Computed properties of FeCo5Li2 (I4/mmm)

This crystal was derived from FeCo5Zn2 (I4/mmm) by replacing Zn by Li.

We optimised the atoms and lattice with plane-wave PBEsol in VASP, keeping the symmetry. For comparison we relaxed it with the machine-learned potential MACE-MPA-0 and LDA (GPAW).

Computing times, on virtual CPUs of a shared Intel Xeon server
Method | k-points | One run
PBEsol (VASP) | 9×9×9 | not given
LDA (GPAW) | 9×9×9 | 4.4 min on 8 CPUs
MACE-MPA-0 | n/a | under 1 s on 1 CPU
PBEsol+DMFT (w2dynamics) | 10×10×10 | not given
One run is the wall time to compute the 8-atom cell from scratch, at fixed geometry with those k-points, plus any analysis of its bands, orbitals and charges, which differs between methods. DMFT's k-points and times are for primitive cells, which can have fewer atoms, and one run covers its bands and all the iterations of its loop.

The anisotropy is the energy with the spins across an axis, as a mean over such directions, less that with them along it. Here that axis is the crystal's main axis of symmetry. It is the spin-orbit part alone, with no dipolar or shape energy, for a perfectly ordered crystal at 0 K, from the magnetic force theorem on a finer k-mesh than the one listed (in the first method, 17×17×17). In tests on 17 metals, PBEsol gave the measured sign for 16, but came within a factor of two for only 10. Bulk FeCo5Li2 was computed with parallel spins. At its relaxed geometry under PBEsol, the lower of two antiparallel starts ends about 35 meV per magnetic atom higher, and no other order was tried.

Method | Formation energy (eV/atom) | Spin moment per atom (μB) | Volume per atom (Å³) | Magnetocrystalline anisotropy (positive for an easy axis), in meV/atom
PBEsol | 0.222 | 1.24 | 10.61 | −0.009
MACE-MPA-0 | 0.177 | n/a | 11.62 | n/a
LDA | 0.228 | 1.18 | 10.24 | n/a

It has no band gap in PBEsol, and the states at the Fermi level are mainly Co d. Dynamical mean-field theory (PBEsol+DMFT in w2dynamics; U = 7.3 eV and J = 0.88 eV on Co d; U = 6.6 eV and J = 0.82 eV on Fe d) describes the paramagnet at 600 K. Such results depend on U and J. The paramagnet is a metal whose carriers scatter off the localised d electrons of Fe, so no mass enhancement is given. It has unscreened d moments of up to 2.0 μB.

At 0 K, MACE-MPA-0 finds no imaginary vibration in a supercell of 64 atoms. In PBEsol it is unstable against its elements.

data_FeCo5Li2
_symmetry_space_group_name_H-M 'I4/mmm'
_symmetry_Int_Tables_number 139
_cell_length_a 3.958
_cell_length_b 3.958
_cell_length_c 10.833
_cell_angle_alpha 90
_cell_angle_beta 90
_cell_angle_gamma 90
loop_
_atom_site_label
_atom_site_fract_x
_atom_site_fract_y
_atom_site_fract_z
Fe1 0 0 0
Co1 0 0 0.5
Co2 0 0.5 0.1221
Li1 0 0 0.2507